Relaxed structures: InGaAlSb3

One point defect at a time was put into InGaAlSb3: Al-on-Ga antisite; In vacancy; Sb interstitial. The perfect cell has 24 atoms. Its lattice was held, and the atoms relaxed.

A neutral Al-on-Ga antisite in InGaAlSb3 (P3m1), 24-atom cell, relaxed in r2SCAN (VASP):
{"group": "P3m1", "cell": {"a": 8.9, "c": 10.902}, "sites": [["Al", "1a", 0, 0, 0.995], ["Al", "1b", "1/3", "2/3", 0.6715], ["Al", "3d", 0.3339, 0.1669, 0.6714], ["Ga", "3d", 0.5, 0.0001, 0.9949], ["In", "1c", "2/3", "1/3", 0.3338], ["In", "3d", 0.1668, 0.3335, 0.3346], ["Sb", "1a", 0, 0, 0.2387], ["Sb", "1b", "1/3", "2/3", 0.9172], ["Sb", "1c", "2/3", "1/3", 0.5933], ["Sb", "3d", 0.0001, 0.5001, 0.2379], ["Sb", "3d", 0.1667, 0.3334, 0.5944], ["Sb", "3d", 0.3342, 0.1671, 0.9171]]}

A neutral Al-on-Ga antisite in InGaAlSb3 (P3m1), 24-atom cell, relaxed in PBEsol (VASP):
{"group": "P3m1", "cell": {"a": 8.871, "c": 10.856}, "sites": [["Al", "1a", 0, 0, 0.9945], ["Al", "1b", "1/3", "2/3", 0.6715], ["Al", "3d", 0.334, 0.167, 0.6713], ["Ga", "3d", 0.0001, 0.5, 0.9945], ["In", "1c", "2/3", "1/3", 0.3334], ["In", "3d", 0.1668, 0.3335, 0.3349], ["Sb", "1a", 0, 0, 0.239], ["Sb", "1b", "1/3", "2/3", 0.9177], ["Sb", "1c", "2/3", "1/3", 0.5927], ["Sb", "3d", 0.0003, 0.5002, 0.2379], ["Sb", "3d", 0.1667, 0.3334, 0.5943], ["Sb", "3d", 0.3348, 0.1674, 0.9175]]}

A neutral In vacancy in InGaAlSb3 (P3m1), 24-atom cell, relaxed in r2SCAN (VASP):
{"group": "P3m1", "cell": {"a": 8.9, "c": 10.902}, "sites": [["Al", "1c", "2/3", "1/3", 0.6758], ["Al", "3d", 0.1626, 0.3253, 0.6646], ["Ga", "1b", "1/3", "2/3", 0.9906], ["Ga", "3d", 0.33, 0.165, 0.0045], ["In", "3d", 0.5059, 0.0118, 0.3274], ["Sb", "1a", 0, 0, 0.5743], ["Sb", "1b", "1/3", "2/3", 0.2379], ["Sb", "1c", "2/3", "1/3", 0.9267], ["Sb", "3d", 0.1649, 0.3299, 0.9156], ["Sb", "3d", 0.2825, 0.1412, 0.2486], ["Sb", "3d", 0.5002, 0.0003, 0.5928]]}

A neutral In vacancy in InGaAlSb3 (P3m1), 24-atom cell, relaxed in PBEsol (VASP):
{"group": "P3m1", "cell": {"a": 8.871, "c": 10.856}, "sites": [["Al", "1c", "2/3", "1/3", 0.6774], ["Al", "3d", 0.1613, 0.3225, 0.6629], ["Ga", "1b", "1/3", "2/3", 0.9889], ["Ga", "3d", 0.3288, 0.1644, 0.0069], ["In", "3d", 0.5073, 0.0145, 0.3265], ["Sb", "1a", 0, 0, 0.5635], ["Sb", "1b", "1/3", "2/3", 0.2369], ["Sb", "1c", "2/3", "1/3", 0.9305], ["Sb", "3d", 0.1643, 0.3285, 0.9152], ["Sb", "3d", 0.2722, 0.1361, 0.2522], ["Sb", "3d", 0.5002, 0.0003, 0.5925]]}

A neutral Sb interstitial in InGaAlSb3 (P3m1), 24-atom cell, relaxed in r2SCAN (VASP):
25
Lattice="4.45 -7.7076 0 -8.8999 0 0 0 0 -10.9024" pbc="T T T"
Ga 2.106 -3.895 -10.812
Ga -2.193 -3.878 -10.729
Ga -4.526 -0.029 -10.676
Sb -4.51 -2.629 -10.073
Sb -0.03 -2.46 -10.05
Sb -2.303 -6.451 -9.901
Sb 2.143 -6.425 -9.898
Al -4.487 -2.513 -7.398
Al -0.107 -2.422 -7.405
Al -2.348 -6.431 -7.258
Al 2.173 -6.39 -7.185
Sb -0.128 -5.014 -6.652
Sb -4.485 -5.045 -6.474
Sb -6.726 -1.279 -6.443
Sb -2.334 -1.278 -6.414
In 1.782 -6.347 -4.277
Sb -0.197 -3.445 -4.132
In -4.273 -5.081 -3.629
In -6.762 -1.054 -3.579
In -2.779 -1.884 -3.355
Sb -6.586 -3.718 -2.584
Sb -0.338 -0.057 -2.637
Sb -0.167 -7.42 -2.4
Sb -1.785 -4.873 -2.315
Ga 4.361 -7.612 -0.002

A neutral Sb interstitial in InGaAlSb3 (P3m1), 24-atom cell, relaxed in PBEsol (VASP):
25
Lattice="4.4357 -7.6829 0 -8.8714 0 0 0 0 -10.856" pbc="T T T"
Ga 2.069 -3.894 -10.77
Ga -2.185 -3.849 -10.683
Ga -4.533 -0.045 -10.615
Sb -4.513 -2.644 -10.049
Sb -0.033 -2.441 -9.991
Sb -2.296 -6.416 -9.866
Sb 2.137 -6.43 -9.905
Al -4.462 -2.522 -7.368
Al -0.109 -2.436 -7.339
Al -2.347 -6.429 -7.214
Al 2.172 -6.409 -7.216
Sb -0.111 -5.037 -6.608
Sb -4.491 -5.05 -6.438
Sb -6.694 -1.301 -6.402
Sb -2.328 -1.291 -6.323
In 1.789 -6.305 -4.288
Sb -0.159 -3.335 -4.153
In -4.252 -5.087 -3.6
In -6.702 -1.007 -3.552
In -2.862 -1.898 -3.278
Sb -0.352 -0.098 -2.654
Sb -6.56 -3.682 -2.581
Sb -0.151 -7.318 -2.371
Sb -1.751 -4.804 -2.325
Ga 4.369 -7.589 -0.027
